Relaxed structures from a DFT study of H on S's site in MoS2 (P63/mmc)

They can include metastable forms and reference structures, such as a clean host or a free molecule. Learned potentials proposed many of the starting structures, and made any amorphous part.

A periodic cell (HMo18S35, charge +1), relaxed in r2SCAN+rVV10:
54
Lattice="9.5196 0 0 4.7598 8.2442 0 0 0 12.4361" pbc="T T T"
S 1.592 0.912 1.557
S 4.763 0.913 1.562
S 7.933 0.912 1.559
S 3.178 3.662 1.561
S 6.347 3.661 1.562
S 9.522 3.663 1.558
S 4.762 6.409 1.561
S 7.938 6.411 1.562
S 11.107 6.411 1.563
Mo 3.171 1.825 3.112
Mo 6.343 1.825 3.114
Mo 9.517 1.824 3.107
Mo 4.758 4.573 3.116
Mo 7.93 4.572 3.112
Mo 11.103 4.572 3.112
Mo 6.344 7.321 3.113
Mo 9.517 7.321 3.117
Mo 12.691 7.321 3.115
S 1.588 0.916 4.66
S 4.761 0.915 4.666
S 7.938 0.915 4.662
S 3.175 3.661 4.663
S 6.351 3.661 4.665
S 9.522 3.659 4.66
S 4.764 6.412 4.665
S 7.933 6.408 4.666
S 11.11 6.409 4.665
S 7.951 4.534 7.741
S 11.082 4.537 7.748
S 9.518 7.324 7.714
S 6.317 7.36 7.74
S 12.721 7.356 7.746
S 3.128 1.827 7.75
S 6.387 1.832 7.75
S 4.754 4.571 7.767
H 9.536 1.864 8.34
Mo 1.559 0.914 9.313
Mo 4.76 0.915 9.269
Mo 7.976 0.932 9.305
Mo 3.151 3.649 9.309
Mo 9.511 3.646 9.321
Mo 6.377 3.652 9.303
Mo 4.766 6.442 9.302
Mo 7.937 6.412 9.267
Mo 11.108 6.409 9.268
S 6.362 1.8 10.846
S 4.764 4.581 10.842
S 9.522 7.326 10.821
S 12.672 7.349 10.846
S 3.158 1.804 10.854
S 9.519 1.827 10.886
S 7.953 4.591 10.857
S 11.084 4.58 10.857
S 6.372 7.337 10.854

A periodic cell (HMo18S35, charge -1, atomic moments summing to 1.8 μB), relaxed in r2SCAN+rVV10:
54
Lattice="9.5196 0 0 4.7598 8.2442 0 0 0 12.4361" pbc="T T T"
S 1.592 0.914 1.544
S 4.763 0.915 1.547
S 7.933 0.914 1.543
S 3.176 3.665 1.548
S 6.348 3.665 1.549
S 9.522 3.667 1.544
S 4.763 6.41 1.549
S 7.937 6.413 1.548
S 11.108 6.413 1.547
Mo 3.171 1.828 3.101
Mo 6.345 1.827 3.101
Mo 9.518 1.827 3.093
Mo 4.758 4.575 3.106
Mo 7.931 4.576 3.102
Mo 11.104 4.577 3.101
Mo 6.345 7.324 3.102
Mo 9.518 7.324 3.104
Mo 12.691 7.324 3.101
S 1.587 0.918 4.653
S 4.763 0.917 4.657
S 7.939 0.917 4.652
S 3.173 3.662 4.658
S 6.351 3.661 4.657
S 9.523 3.66 4.653
S 4.762 6.413 4.657
S 7.935 6.412 4.657
S 11.111 6.412 4.657
S 9.517 7.326 7.741
S 6.32 7.364 7.749
S 12.718 7.365 7.75
S 3.122 1.827 7.753
S 6.395 1.827 7.751
S 7.955 4.539 7.752
S 11.078 4.538 7.755
S 4.759 4.577 7.755
H 9.514 1.733 8.391
Mo 1.574 0.917 9.345
Mo 4.765 0.923 9.287
Mo 7.958 0.925 9.344
Mo 3.171 3.662 9.296
Mo 6.359 3.66 9.298
Mo 4.764 6.422 9.299
Mo 7.931 6.413 9.29
Mo 11.117 6.414 9.287
Mo 9.518 3.661 9.351
S 4.761 4.576 10.844
S 9.52 7.328 10.829
S 3.18 1.829 10.856
S 6.34 1.825 10.858
S 9.522 1.835 10.903
S 7.924 4.591 10.86
S 11.113 4.588 10.858
S 6.351 7.316 10.858
S 12.688 7.32 10.858

A periodic cell (HMo18S35, charge -3), relaxed in r2SCAN+rVV10:
54
Lattice="9.5196 0 0 4.7598 8.2442 0 0 0 12.4361" pbc="T T T"
S 1.593 0.911 1.55
S 7.936 0.917 1.544
S 4.767 0.909 1.553
S 3.177 3.656 1.555
S 6.351 3.659 1.556
S 9.528 3.665 1.554
S 4.768 6.401 1.563
S 7.941 6.408 1.558
S 11.117 6.408 1.551
Mo 3.171 1.822 3.109
Mo 6.351 1.826 3.108
Mo 9.52 1.827 3.101
Mo 4.756 4.554 3.118
Mo 7.932 4.564 3.111
Mo 11.11 4.573 3.108
Mo 6.347 7.331 3.109
Mo 9.528 7.321 3.114
Mo 12.695 7.337 3.105
S 1.588 0.919 4.665
S 4.766 0.912 4.665
S 7.941 0.92 4.667
S 3.17 3.653 4.671
S 6.356 3.654 4.668
S 9.53 3.66 4.665
S 4.766 6.408 4.662
S 7.937 6.407 4.661
S 11.121 6.41 4.67
S 6.41 1.821 7.749
S 7.962 4.526 7.749
S 12.742 7.367 7.75
S 3.141 1.804 7.763
S 11.091 4.508 7.763
S 4.779 4.569 7.765
S 9.542 7.307 7.758
S 6.345 7.356 7.762
H 9.326 1.926 8.392
Mo 4.794 0.91 9.297
Mo 7.97 0.934 9.344
Mo 3.203 3.645 9.302
Mo 6.369 3.653 9.313
Mo 4.789 6.409 9.308
Mo 7.953 6.39 9.305
Mo 11.145 6.397 9.294
Mo 1.622 0.888 9.38
Mo 9.515 3.646 9.353
S 9.552 7.308 10.838
S 3.216 1.82 10.869
S 6.36 1.822 10.872
S 9.546 1.818 10.904
S 4.775 4.569 10.859
S 7.936 4.574 10.871
S 11.134 4.565 10.855
S 6.375 7.288 10.87
S 12.71 7.312 10.861

A periodic cell (HMo18S35, charge -2, atomic moments summing to 0.9 μB), relaxed in r2SCAN+rVV10:
54
Lattice="9.5196 0 0 4.7598 8.2442 0 0 0 12.4361" pbc="T T T"
S 1.592 0.91 1.541
S 4.763 0.91 1.546
S 7.928 0.916 1.538
S 3.174 3.666 1.546
S 6.352 3.666 1.545
S 9.525 3.667 1.547
S 7.935 6.41 1.546
S 11.113 6.412 1.537
S 4.764 6.404 1.55
Mo 3.167 1.829 3.1
Mo 6.346 1.832 3.1
Mo 9.517 1.822 3.093
Mo 4.76 4.565 3.109
Mo 7.931 4.577 3.105
Mo 11.109 4.588 3.102
Mo 6.346 7.327 3.102
Mo 9.523 7.317 3.105
Mo 12.689 7.33 3.099
S 1.588 0.918 4.655
S 4.762 0.914 4.657
S 7.934 0.919 4.657
S 3.168 3.66 4.664
S 6.355 3.659 4.663
S 9.527 3.659 4.656
S 4.763 6.411 4.661
S 7.932 6.413 4.661
S 11.117 6.416 4.666
S 3.124 1.823 7.749
S 6.387 1.835 7.736
S 7.94 4.527 7.741
S 11.084 4.527 7.749
S 9.522 7.317 7.745
S 4.761 4.582 7.757
S 6.332 7.375 7.755
S 12.709 7.39 7.754
H 9.493 1.75 8.413
Mo 4.768 0.92 9.287
Mo 7.93 0.964 9.349
Mo 9.514 3.639 9.329
Mo 3.182 3.653 9.295
Mo 6.348 3.651 9.303
Mo 4.768 6.429 9.294
Mo 7.934 6.402 9.29
Mo 11.121 6.408 9.287
Mo 1.6 0.926 9.361
S 4.757 4.586 10.844
S 11.11 4.574 10.849
S 9.526 7.316 10.827
S 12.688 7.328 10.85
S 3.194 1.83 10.862
S 6.324 1.831 10.87
S 9.523 1.835 10.901
S 7.932 4.58 10.855
S 6.354 7.308 10.852

A periodic cell (HMo18S35, atomic moments summing to 0.9 μB), relaxed in r2SCAN+rVV10:
54
Lattice="9.5196 0 0 4.7598 8.2442 0 0 0 12.4361" pbc="T T T"
S 1.591 0.912 1.552
S 4.761 0.914 1.555
S 7.933 0.912 1.551
S 3.175 3.662 1.556
S 6.347 3.663 1.555
S 9.521 3.664 1.552
S 4.762 6.409 1.556
S 7.936 6.411 1.557
S 11.107 6.411 1.555
Mo 3.17 1.825 3.108
Mo 6.344 1.825 3.107
Mo 9.517 1.825 3.1
Mo 4.756 4.573 3.111
Mo 7.93 4.573 3.108
Mo 11.103 4.573 3.108
Mo 6.343 7.322 3.109
Mo 9.518 7.322 3.11
Mo 12.69 7.322 3.107
S 1.585 0.916 4.658
S 4.763 0.915 4.661
S 7.938 0.915 4.657
S 3.173 3.66 4.662
S 6.35 3.659 4.661
S 9.522 3.658 4.658
S 4.761 6.411 4.662
S 7.935 6.409 4.661
S 11.11 6.41 4.661
S 7.94 4.542 7.739
S 6.319 7.346 7.737
S 9.517 7.325 7.726
S 12.73 7.362 7.748
S 3.116 1.811 7.757
S 6.397 1.84 7.752
S 11.062 4.536 7.758
S 4.752 4.572 7.758
H 9.564 1.853 8.375
Mo 1.562 0.881 9.346
Mo 4.766 0.917 9.276
Mo 7.996 0.946 9.299
Mo 3.159 3.654 9.294
Mo 6.365 3.665 9.302
Mo 9.483 3.66 9.349
Mo 4.772 6.426 9.302
Mo 7.931 6.409 9.28
Mo 11.113 6.416 9.275
S 3.176 1.817 10.849
S 6.363 1.807 10.839
S 4.754 4.574 10.844
S 9.524 7.328 10.823
S 12.681 7.348 10.839
S 9.524 1.83 10.901
S 7.93 4.594 10.87
S 11.102 4.587 10.85
S 6.362 7.315 10.869

A periodic cell (HMo18S35, atomic moments summing to 0.9 μB), relaxed in r2SCAN+rVV10:
54
Lattice="9.5196 0 0 4.7598 8.2442 0 0 0 12.4361" pbc="T T T"
S 1.588 0.909 1.551
S 4.759 0.911 1.554
S 7.929 0.91 1.551
S 3.173 3.659 1.554
S 6.344 3.659 1.555
S 9.518 3.662 1.55
S 4.759 6.405 1.555
S 7.933 6.409 1.556
S 11.103 6.409 1.555
Mo 3.167 1.823 3.107
Mo 6.341 1.822 3.107
Mo 9.514 1.823 3.099
Mo 4.754 4.569 3.11
Mo 7.927 4.571 3.107
Mo 11.1 4.57 3.106
Mo 6.34 7.319 3.108
Mo 9.514 7.32 3.109
Mo 12.687 7.319 3.107
S 1.582 0.913 4.657
S 4.759 0.912 4.661
S 7.936 0.913 4.657
S 3.17 3.658 4.661
S 6.348 3.657 4.662
S 9.519 3.656 4.656
S 4.758 6.407 4.66
S 7.931 6.406 4.661
S 11.106 6.406 4.66
S 6.315 7.316 7.738
S 9.518 7.306 7.737
S 12.727 7.312 7.742
S 3.117 1.806 7.759
S 6.402 1.797 7.766
S 7.969 4.519 7.77
S 11.076 4.518 7.766
S 4.755 4.552 7.768
H 9.517 1.539 8.305
Mo 1.527 0.881 9.307
Mo 4.76 0.9 9.284
Mo 7.997 0.861 9.316
Mo 3.157 3.639 9.31
Mo 6.376 3.641 9.299
Mo 4.767 6.406 9.315
Mo 7.93 6.402 9.291
Mo 11.117 6.395 9.291
Mo 9.537 3.672 9.384
S 3.154 1.792 10.85
S 6.359 1.791 10.839
S 4.768 4.546 10.85
S 9.518 7.318 10.835
S 9.516 1.815 10.89
S 7.92 4.584 10.878
S 11.111 4.582 10.885
S 6.36 7.326 10.862
S 12.683 7.312 10.868

A periodic cell (HMo18S35, charge -2, atomic moments summing to 0.9 μB), relaxed in r2SCAN+rVV10:
54
Lattice="9.5196 0 0 4.7598 8.2442 0 0 0 12.4361" pbc="T T T"
S 7.932 0.914 1.547
S 11.117 6.409 1.547
S 1.594 0.908 1.551
S 4.764 0.909 1.554
S 3.179 3.663 1.554
S 6.355 3.663 1.553
S 9.527 3.664 1.554
S 4.767 6.403 1.558
S 7.939 6.408 1.555
Mo 3.17 1.827 3.109
Mo 6.347 1.83 3.108
Mo 9.518 1.821 3.102
Mo 4.764 4.564 3.117
Mo 7.935 4.574 3.112
Mo 11.112 4.581 3.11
Mo 6.349 7.322 3.111
Mo 9.526 7.316 3.112
Mo 12.694 7.327 3.107
S 1.589 0.915 4.664
S 4.763 0.912 4.665
S 7.937 0.917 4.664
S 3.172 3.657 4.672
S 6.357 3.657 4.671
S 9.529 3.657 4.664
S 4.766 6.409 4.67
S 7.937 6.41 4.668
S 11.12 6.412 4.672
S 6.398 1.83 7.745
S 7.954 4.523 7.746
S 3.141 1.803 7.764
S 11.101 4.512 7.761
S 4.779 4.571 7.764
S 9.543 7.306 7.755
S 6.355 7.364 7.768
S 12.739 7.376 7.763
H 9.333 1.894 8.391
Mo 4.791 0.909 9.299
Mo 7.949 0.962 9.345
Mo 3.203 3.638 9.303
Mo 6.366 3.648 9.312
Mo 9.516 3.627 9.333
Mo 4.796 6.413 9.305
Mo 7.957 6.386 9.302
Mo 11.143 6.396 9.294
Mo 1.632 0.894 9.389
S 9.552 7.305 10.837
S 3.22 1.817 10.876
S 6.35 1.823 10.88
S 9.545 1.815 10.901
S 4.774 4.573 10.857
S 7.949 4.566 10.867
S 11.128 4.561 10.852
S 6.381 7.286 10.87
S 12.71 7.319 10.855

A periodic cell (HMo18S35, charge -2, atomic moments summing to 0.9 μB), relaxed in r2SCAN+rVV10:
54
Lattice="9.5196 0 0 4.7598 8.2442 0 0 0 12.4361" pbc="T T T"
S 1.584 0.91 1.53
S 4.753 0.911 1.533
S 7.927 0.912 1.525
S 3.169 3.659 1.533
S 6.34 3.659 1.536
S 9.514 3.663 1.53
S 4.756 6.407 1.532
S 7.931 6.411 1.533
S 11.101 6.408 1.531
Mo 3.16 1.824 3.089
Mo 6.34 1.82 3.089
Mo 9.512 1.823 3.079
Mo 4.75 4.575 3.091
Mo 7.924 4.575 3.089
Mo 11.098 4.574 3.088
Mo 6.34 7.323 3.089
Mo 9.515 7.321 3.092
Mo 12.686 7.327 3.086
S 1.576 0.915 4.645
S 4.754 0.914 4.645
S 7.934 0.914 4.645
S 3.166 3.66 4.646
S 6.344 3.656 4.644
S 9.515 3.657 4.643
S 4.755 6.411 4.644
S 7.928 6.409 4.645
S 11.106 6.408 4.647
S 3.143 1.827 7.723
S 6.436 1.797 7.734
S 11.097 4.509 7.742
S 4.793 4.554 7.739
S 6.34 7.338 7.729
S 9.536 7.309 7.732
S 12.74 7.313 7.716
S 8.008 4.518 7.753
H 9.462 1.371 8.302
Mo 1.582 0.916 9.302
Mo 4.789 0.908 9.269
Mo 8.007 0.852 9.316
Mo 6.394 3.645 9.281
Mo 3.2 3.657 9.284
Mo 4.775 6.388 9.287
Mo 7.949 6.4 9.286
Mo 11.145 6.396 9.278
Mo 9.565 3.682 9.382
S 3.203 1.813 10.833
S 6.373 1.803 10.833
S 4.797 4.549 10.837
S 6.365 7.318 10.839
S 9.54 7.321 10.816
S 9.545 1.822 10.87
S 7.933 4.587 10.859
S 11.159 4.59 10.866
S 12.718 7.288 10.854

A periodic cell (HMo38S75, charge +1), relaxed in r2SCAN+rVV10:
114
Lattice="-11.1062 -8.2442 0 1.5866 -13.7404 0 -3.1732 -5.4962 12.4361" pbc="T T T"
S -7.932 -21.07 1.542
S -9.52 -18.318 1.543
S -6.346 -18.32 1.546
S -7.934 -15.572 1.55
S -4.76 -15.572 1.55
S -1.587 -15.572 1.548
S -9.521 -12.824 1.549
S -3.174 -12.825 1.548
S -0.002 -12.825 1.543
S -11.107 -10.077 1.546
S -7.933 -10.077 1.548
S -4.761 -10.076 1.548
S -1.587 -10.076 1.546
S -6.347 -7.329 1.546
S -3.174 -7.328 1.547
S -0.001 -7.327 1.548
S -4.76 -4.58 1.548
S -1.587 -4.58 1.548
S -6.347 -12.824 1.551
Mo -9.519 -20.152 3.094
Mo -6.347 -20.152 3.1
Mo -7.934 -17.405 3.102
Mo -4.76 -17.404 3.103
Mo -9.52 -14.656 3.105
Mo -6.347 -14.656 3.105
Mo -3.172 -14.655 3.104
Mo 0.001 -14.654 3.101
Mo -11.107 -11.906 3.104
Mo -7.933 -11.907 3.105
Mo -4.759 -11.907 3.105
Mo -1.585 -11.907 3.102
Mo -9.52 -9.158 3.101
Mo -6.347 -9.159 3.104
Mo -3.173 -9.159 3.103
Mo 0 -9.16 3.101
Mo -4.761 -6.411 3.103
Mo -1.587 -6.411 3.104
Mo -3.173 -3.663 3.104
S -7.938 -21.065 4.654
S -9.52 -18.326 4.655
S -6.349 -18.322 4.657
S -3.174 -18.321 4.658
S -11.107 -15.575 4.659
S -7.934 -15.575 4.659
S -4.76 -15.573 4.659
S -1.585 -15.571 4.658
S -9.521 -12.824 4.659
S -6.347 -12.824 4.66
S -3.171 -12.824 4.658
S 0.005 -12.821 4.655
S -11.107 -10.074 4.657
S -7.936 -10.074 4.658
S -4.76 -10.075 4.658
S -1.585 -10.077 4.657
S -6.349 -7.327 4.658
S -3.174 -7.329 4.658
S -1.587 -4.58 4.658
S -1.588 -17.399 7.743
S -12.69 -14.658 7.744
S -9.523 -14.654 7.738
S -6.354 -14.664 7.739
S -3.177 -14.66 7.738
S -7.936 -11.9 7.738
S -4.75 -11.91 7.739
S -6.342 -9.159 7.738
S -4.765 -6.414 7.744
S -11.079 -22.847 7.763
S -6.404 -20.156 7.762
S -11.077 -17.452 7.763
S -7.967 -17.455 7.763
S -4.786 -17.42 7.753
S -11.109 -11.881 7.752
S -1.53 -11.909 7.762
S -3.15 -9.172 7.753
S -9.547 -9.107 7.76
H -9.516 -20.148 8.364
Mo -9.52 -23.781 9.318
Mo -7.967 -21.053 9.338
Mo -11.074 -21.05 9.339
Mo -9.523 -18.357 9.342
Mo -12.664 -18.339 9.319
Mo -6.38 -18.341 9.319
Mo -3.179 -18.323 9.297
Mo -11.101 -15.582 9.295
Mo -7.944 -15.584 9.292
Mo -4.768 -15.577 9.296
Mo -1.583 -15.562 9.293
Mo -12.693 -12.819 9.299
Mo -9.521 -12.817 9.294
Mo -6.348 -12.825 9.291
Mo -3.16 -12.829 9.293
Mo -7.938 -10.064 9.291
Mo -4.755 -10.081 9.296
Mo -6.359 -7.331 9.295
Mo -3.171 -7.332 9.298
S -9.52 -14.653 10.849
S -6.355 -14.659 10.848
S -3.175 -14.659 10.849
S -7.931 -11.901 10.847
S -4.756 -11.915 10.848
S -6.345 -9.162 10.85
S -11.12 -22.878 10.876
S -7.92 -22.879 10.876
S -12.681 -20.176 10.877
S -9.52 -20.153 10.917
S -6.361 -20.175 10.877
S -11.084 -17.403 10.878
S -7.959 -17.404 10.877
S -4.77 -17.409 10.855
S -1.59 -17.398 10.852
S -12.688 -14.657 10.851
S -11.106 -11.899 10.854
S -3.167 -9.165 10.855
S -4.764 -6.415 10.851

A periodic cell (HMo38S75, charge -1, atomic moments summing to 1.8 μB), relaxed in r2SCAN+rVV10:
114
Lattice="-11.1062 -8.2442 0 1.5866 -13.7404 0 -3.1732 -5.4962 12.4361" pbc="T T T"
S -7.932 -21.07 1.544
S -9.52 -18.319 1.545
S -6.347 -18.321 1.549
S -7.934 -15.573 1.55
S -4.76 -15.573 1.55
S -1.587 -15.573 1.547
S -9.52 -12.825 1.548
S -6.347 -12.824 1.549
S -3.173 -12.825 1.548
S -0.002 -12.826 1.544
S -11.107 -10.077 1.546
S -7.933 -10.077 1.548
S -4.76 -10.076 1.548
S -1.587 -10.077 1.547
S -6.347 -7.329 1.547
S -3.174 -7.329 1.547
S 0 -7.329 1.547
S -4.761 -4.58 1.548
S -1.587 -4.58 1.547
Mo -9.52 -20.153 3.097
Mo -6.348 -20.153 3.104
Mo -7.934 -17.406 3.105
Mo -4.761 -17.406 3.105
Mo -9.521 -14.658 3.104
Mo -6.347 -14.658 3.105
Mo -3.173 -14.657 3.104
Mo 0 -14.656 3.103
Mo -11.107 -11.908 3.103
Mo -7.934 -11.909 3.104
Mo -4.76 -11.909 3.104
Mo -1.586 -11.909 3.103
Mo -9.521 -9.16 3.103
Mo -6.347 -9.161 3.104
Mo -3.173 -9.161 3.103
Mo 0 -9.162 3.104
Mo -4.761 -6.413 3.103
Mo -1.587 -6.413 3.103
Mo -3.174 -3.665 3.103
S -7.938 -21.067 4.658
S -9.52 -18.326 4.659
S -6.348 -18.322 4.661
S -3.173 -18.321 4.659
S -11.107 -15.574 4.659
S -7.934 -15.574 4.66
S -4.76 -15.573 4.661
S -1.585 -15.572 4.659
S -9.521 -12.825 4.66
S -6.347 -12.825 4.66
S -3.172 -12.824 4.66
S 0.004 -12.823 4.658
S -11.107 -10.075 4.659
S -7.935 -10.075 4.659
S -4.76 -10.076 4.66
S -1.586 -10.078 4.66
S -6.348 -7.328 4.659
S -3.173 -7.329 4.659
S -1.587 -4.581 4.658
S -4.77 -17.408 7.75
S -1.579 -17.396 7.742
S -12.691 -14.667 7.743
S -9.522 -14.671 7.747
S -6.35 -14.665 7.741
S -3.16 -14.649 7.745
S -7.941 -11.901 7.741
S -4.751 -11.906 7.74
S -6.36 -9.153 7.745
S -4.772 -6.409 7.742
S -11.074 -22.846 7.767
S -6.415 -20.152 7.767
S -11.075 -17.46 7.769
S -7.968 -17.459 7.768
S -11.106 -11.899 7.75
S -1.521 -11.908 7.766
S -3.167 -9.166 7.75
S -9.552 -9.105 7.767
H -9.523 -20.207 8.442
Mo -9.52 -23.809 9.315
Mo -12.687 -18.326 9.314
Mo -6.356 -18.324 9.314
Mo -3.172 -18.316 9.296
Mo -11.107 -15.585 9.303
Mo -7.934 -15.584 9.301
Mo -4.756 -15.569 9.295
Mo -1.575 -15.564 9.301
Mo -12.691 -12.827 9.296
Mo -9.52 -12.828 9.296
Mo -6.347 -12.824 9.29
Mo -3.161 -12.818 9.3
Mo -7.945 -10.069 9.3
Mo -4.764 -10.073 9.296
Mo -6.361 -7.322 9.301
Mo -3.179 -7.329 9.296
Mo -11.086 -21.058 9.374
Mo -7.953 -21.06 9.376
Mo -9.521 -18.336 9.38
S -1.583 -17.403 10.85
S -9.52 -14.663 10.85
S -6.345 -14.654 10.847
S -3.168 -14.652 10.849
S -7.933 -11.909 10.848
S -4.761 -11.908 10.847
S -6.354 -9.157 10.849
S -4.765 -6.409 10.849
S -11.106 -22.912 10.883
S -7.933 -22.914 10.884
S -9.52 -20.15 10.943
S -12.704 -20.148 10.882
S -6.338 -20.147 10.883
S -11.119 -17.397 10.886
S -7.923 -17.395 10.885
S -4.755 -17.398 10.853
S -12.696 -14.66 10.85
S -11.105 -11.918 10.855
S -3.183 -9.158 10.854

A periodic cell (HMo38S75, atomic moments summing to 0.9 μB), relaxed in r2SCAN+rVV10:
114
Lattice="-11.1062 -8.2442 0 1.5866 -13.7404 0 -3.1732 -5.4962 12.4361" pbc="T T T"
S -7.932 -21.07 1.54
S -9.52 -18.319 1.541
S -6.348 -18.321 1.545
S -7.934 -15.573 1.547
S -4.761 -15.574 1.547
S -1.588 -15.574 1.544
S -9.521 -12.826 1.546
S -6.347 -12.825 1.547
S -3.175 -12.825 1.545
S -0.002 -12.826 1.539
S -11.107 -10.077 1.543
S -7.934 -10.077 1.545
S -4.761 -10.077 1.544
S -1.588 -10.076 1.542
S -6.347 -7.329 1.544
S -3.174 -7.329 1.543
S -0.001 -7.329 1.544
S -4.761 -4.581 1.546
S -1.588 -4.581 1.544
Mo -9.52 -20.152 3.092
Mo -6.348 -20.153 3.1
Mo -7.934 -17.405 3.101
Mo -4.761 -17.405 3.102
Mo -9.52 -14.657 3.102
Mo -6.347 -14.657 3.103
Mo -3.173 -14.656 3.101
Mo 0 -14.655 3.098
Mo -11.107 -11.908 3.1
Mo -7.934 -11.908 3.102
Mo -4.76 -11.908 3.102
Mo -1.586 -11.908 3.098
Mo -9.521 -9.159 3.1
Mo -6.347 -9.16 3.101
Mo -3.173 -9.16 3.099
Mo 0 -9.161 3.099
Mo -4.76 -6.412 3.101
Mo -1.587 -6.412 3.1
Mo -3.173 -3.664 3.101
S -7.939 -21.067 4.654
S -9.522 -18.327 4.654
S -6.349 -18.323 4.657
S -3.174 -18.322 4.656
S -11.108 -15.575 4.655
S -7.935 -15.575 4.658
S -4.76 -15.574 4.657
S -1.585 -15.572 4.656
S -9.522 -12.825 4.656
S -6.347 -12.825 4.657
S -3.172 -12.824 4.656
S 0.004 -12.823 4.652
S -11.108 -10.076 4.655
S -7.936 -10.075 4.657
S -4.76 -10.076 4.656
S -1.586 -10.078 4.654
S -6.349 -7.329 4.656
S -3.174 -7.33 4.655
S -1.587 -4.581 4.655
S -4.78 -17.415 7.741
S -1.582 -17.394 7.735
S -12.691 -14.659 7.74
S -9.524 -14.662 7.74
S -6.354 -14.667 7.732
S -3.167 -14.653 7.727
S -11.106 -11.889 7.748
S -7.936 -11.902 7.736
S -4.749 -11.906 7.732
S -6.35 -9.156 7.74
S -3.159 -9.166 7.748
S -4.77 -6.411 7.739
S -11.063 -22.842 7.755
S -6.418 -20.17 7.772
S -7.986 -17.46 7.771
S -11.089 -17.448 7.753
S -1.521 -11.896 7.752
S -9.547 -9.12 7.752
H -9.504 -20.146 8.399
Mo -9.513 -23.796 9.314
Mo -11.049 -21.029 9.322
Mo -12.674 -18.326 9.315
Mo -6.369 -18.333 9.307
Mo -3.177 -18.316 9.289
Mo -11.108 -15.582 9.297
Mo -7.942 -15.584 9.294
Mo -4.761 -15.573 9.285
Mo -1.575 -15.555 9.282
Mo -12.693 -12.82 9.292
Mo -9.52 -12.823 9.293
Mo -6.343 -12.828 9.284
Mo -3.154 -12.824 9.282
Mo -7.939 -10.072 9.295
Mo -4.758 -10.078 9.292
Mo -6.358 -7.329 9.298
Mo -3.176 -7.327 9.294
Mo -7.964 -21.098 9.369
Mo -9.564 -18.338 9.367
S -4.764 -17.402 10.844
S -1.587 -17.39 10.841
S -12.695 -14.652 10.848
S -9.519 -14.657 10.848
S -6.347 -14.659 10.841
S -3.167 -14.653 10.835
S -7.926 -11.912 10.844
S -4.75 -11.915 10.84
S -6.346 -9.161 10.848
S -4.764 -6.407 10.846
S -11.111 -22.871 10.859
S -7.919 -22.913 10.891
S -12.674 -20.17 10.861
S -6.345 -20.155 10.876
S -9.512 -20.149 10.928
S -11.11 -17.389 10.891
S -7.937 -17.402 10.873
S -11.106 -11.908 10.853
S -3.177 -9.159 10.852

A periodic cell (HMo38S75, atomic moments summing to 0.9 μB), relaxed in r2SCAN+rVV10:
114
Lattice="-11.1062 -8.2442 0 1.5866 -13.7404 0 -3.1732 -5.4962 12.4361" pbc="T T T"
S -7.932 -21.069 1.544
S -9.521 -18.318 1.545
S -6.348 -18.32 1.548
S -1.588 -15.572 1.547
S -9.521 -12.825 1.548
S -6.348 -12.824 1.55
S -3.174 -12.824 1.549
S -0.003 -12.825 1.544
S -11.107 -10.076 1.546
S -7.934 -10.075 1.548
S -4.761 -10.074 1.549
S -1.588 -10.075 1.547
S -6.348 -7.327 1.548
S -3.174 -7.327 1.547
S -0.001 -7.328 1.547
S -4.761 -4.58 1.549
S -1.588 -4.58 1.547
S -7.935 -15.572 1.55
S -4.761 -15.572 1.551
Mo -9.519 -20.151 3.096
Mo -6.348 -20.15 3.104
Mo -7.934 -17.403 3.105
Mo -4.761 -17.403 3.106
Mo -9.521 -14.655 3.106
Mo -6.348 -14.655 3.106
Mo -3.173 -14.655 3.106
Mo 0.001 -14.654 3.103
Mo -11.106 -11.906 3.103
Mo -7.934 -11.906 3.105
Mo -4.76 -11.906 3.105
Mo -1.585 -11.906 3.104
Mo -9.521 -9.157 3.103
Mo -6.347 -9.157 3.105
Mo -3.172 -9.158 3.105
Mo 0 -9.159 3.104
Mo -4.76 -6.41 3.105
Mo -1.586 -6.41 3.104
Mo -3.173 -3.662 3.104
S -7.939 -21.066 4.658
S -9.521 -18.325 4.659
S -6.349 -18.321 4.662
S -3.174 -18.32 4.661
S -11.108 -15.573 4.661
S -7.935 -15.573 4.662
S -4.761 -15.572 4.662
S -1.586 -15.571 4.66
S -9.521 -12.824 4.661
S -6.348 -12.823 4.661
S -3.172 -12.823 4.66
S 0.004 -12.822 4.658
S -11.107 -10.075 4.659
S -7.936 -10.074 4.661
S -4.761 -10.075 4.66
S -1.586 -10.077 4.661
S -6.349 -7.326 4.661
S -3.174 -7.328 4.661
S -1.587 -4.58 4.66
S -11.068 -22.889 7.75
S -1.581 -17.414 7.744
S -12.685 -14.675 7.748
S -6.349 -14.677 7.743
S -3.166 -14.671 7.739
S -7.933 -11.917 7.742
S -4.742 -11.921 7.737
S -6.346 -9.17 7.737
S -3.152 -9.181 7.749
S -9.551 -9.146 7.748
S -4.767 -6.425 7.743
S -6.415 -20.172 7.766
S -11.062 -17.464 7.775
S -7.966 -17.462 7.772
S -4.775 -17.428 7.752
S -9.52 -14.675 7.751
S -11.103 -11.908 7.756
S -1.511 -11.931 7.764
H -9.526 -20.427 8.315
Mo -9.518 -23.815 9.321
Mo -11.042 -21.099 9.334
Mo -7.995 -21.094 9.329
Mo -12.672 -18.348 9.313
Mo -6.366 -18.345 9.315
Mo -3.175 -18.334 9.297
Mo -11.103 -15.597 9.312
Mo -7.933 -15.594 9.309
Mo -4.758 -15.586 9.297
Mo -1.573 -15.578 9.294
Mo -12.693 -12.838 9.302
Mo -9.515 -12.838 9.302
Mo -6.337 -12.837 9.293
Mo -3.151 -12.84 9.293
Mo -7.939 -10.081 9.291
Mo -4.755 -10.092 9.293
Mo -6.362 -7.344 9.294
Mo -3.173 -7.343 9.299
Mo -9.51 -18.318 9.4
S -3.165 -14.667 10.849
S -7.924 -11.915 10.849
S -4.745 -11.922 10.848
S -6.345 -9.173 10.847
S -4.768 -6.428 10.85
S -11.112 -22.901 10.879
S -7.92 -22.899 10.876
S -12.672 -20.183 10.866
S -9.516 -20.159 10.917
S -6.363 -20.184 10.864
S -11.119 -17.404 10.901
S -7.917 -17.399 10.902
S -4.76 -17.419 10.855
S -1.586 -17.412 10.853
S -12.694 -14.669 10.857
S -9.516 -14.666 10.861
S -6.34 -14.663 10.853
S -11.101 -11.924 10.862
S -3.169 -9.178 10.853
